Relaxed structures: VCu3

In VCu3, every Cu atom was replaced by Ni or Pd. Each began in the structure of VCu3, and the atoms and the lattice relaxed within its symmetry.

VCu3 (P63/mmc), spin-polarized, relaxed in PBEsol (VASP):
{"group": "P6_3/mmc", "cell": {"a": 5.214, "c": 4.116}, "sites": [["Cu", "6h", 0.1645, 0.329, 0.25], ["V", "2d", "1/3", "2/3", 0.75]]}

VCu3 (P63/mmc), spin-polarized, relaxed in LDA (our DFT code):
{"group": "P6_3/mmc", "cell": {"a": 5.142, "c": 4.047}, "sites": [["Cu", "6h", 0.1647, 0.3295, 0.25], ["V", "2d", "1/3", "2/3", 0.75]]}

VCu3 (P63/mmc), spin-polarized, relaxed in HISS (our DFT code):
{"group": "P6_3/mmc", "cell": {"a": 5.418, "c": 4.234}, "sites": [["Cu", "6h", 0.1609, 0.3217, 0.25], ["V", "2d", "1/3", "2/3", 0.75]]}

VCu3 (P63/mmc), spin-polarized, relaxed in HSE06 (our DFT code):
{"group": "P6_3/mmc", "cell": {"a": 5.346, "c": 4.246}, "sites": [["Cu", "6h", 0.1645, 0.3291, 0.25], ["V", "2d", "1/3", "2/3", 0.75]]}

VNi3 (P63/mmc), relaxed in LDA (our DFT code):
{"group": "P6_3/mmc", "cell": {"a": 4.874, "c": 4.06}, "sites": [["Ni", "6h", 0.1664, 0.3327, 0.25], ["V", "2d", "1/3", "2/3", 0.75]]}

VNi3 (P63/mmc), relaxed in HISS (our DFT code) (doubtful: a missing or small moment may come from starting with too little spin, or none):
{"group": "P6_3/mmc", "cell": {"a": 4.873, "c": 4.133}, "sites": [["Ni", "6h", 0.1665, 0.333, 0.25], ["V", "2d", "1/3", "2/3", 0.75]]}

VPd3 (P63/mmc), spin-polarized, relaxed in LDA (our DFT code):
{"group": "P6_3/mmc", "cell": {"a": 5.368, "c": 4.388}, "sites": [["Pd", "6h", 0.1694, 0.3387, 0.25], ["V", "2d", "1/3", "2/3", 0.75]]}

VPd3 (P63/mmc), spin-polarized, relaxed in HISS (our DFT code):
{"group": "P6_3/mmc", "cell": {"a": 5.623, "c": 4.486}, "sites": [["Pd", "6h", 0.1688, 0.3376, 0.25], ["V", "2d", "1/3", "2/3", 0.75]]}

VPd3 (P63/mmc), spin-polarized, relaxed in HSE06 (our DFT code):
{"group": "P6_3/mmc", "cell": {"a": 5.556, "c": 4.48}, "sites": [["Pd", "6h", 0.1688, 0.3377, 0.25], ["V", "2d", "1/3", "2/3", 0.75]]}

VNi3 (P63/mmc), held on the lattice of VCu3, spin-polarized, relaxed in r2SCAN (our DFT code):
{"group": "P6_3/mmc", "cell": {"a": 5.248, "c": 4.169}, "sites": [["Ni", "6h", 0.1663, 0.3325, 0.25], ["V", "2d", "1/3", "2/3", 0.75]]}

VNi3 (P63/mmc), held on the lattice of VCu3, spin-polarized, relaxed in PBEsol (VASP):
{"group": "P6_3/mmc", "cell": {"a": 5.214, "c": 4.116}, "sites": [["Ni", "6h", 0.1681, 0.3362, 0.25], ["V", "2d", "1/3", "2/3", 0.75]]}

VNi3 (P63/mmc), held on the lattice of VCu3, spin-polarized, relaxed in LDA (our DFT code):
{"group": "P6_3/mmc", "cell": {"a": 5.142, "c": 4.048}, "sites": [["Ni", "6h", 0.1679, 0.3358, 0.25], ["V", "2d", "1/3", "2/3", 0.75]]}
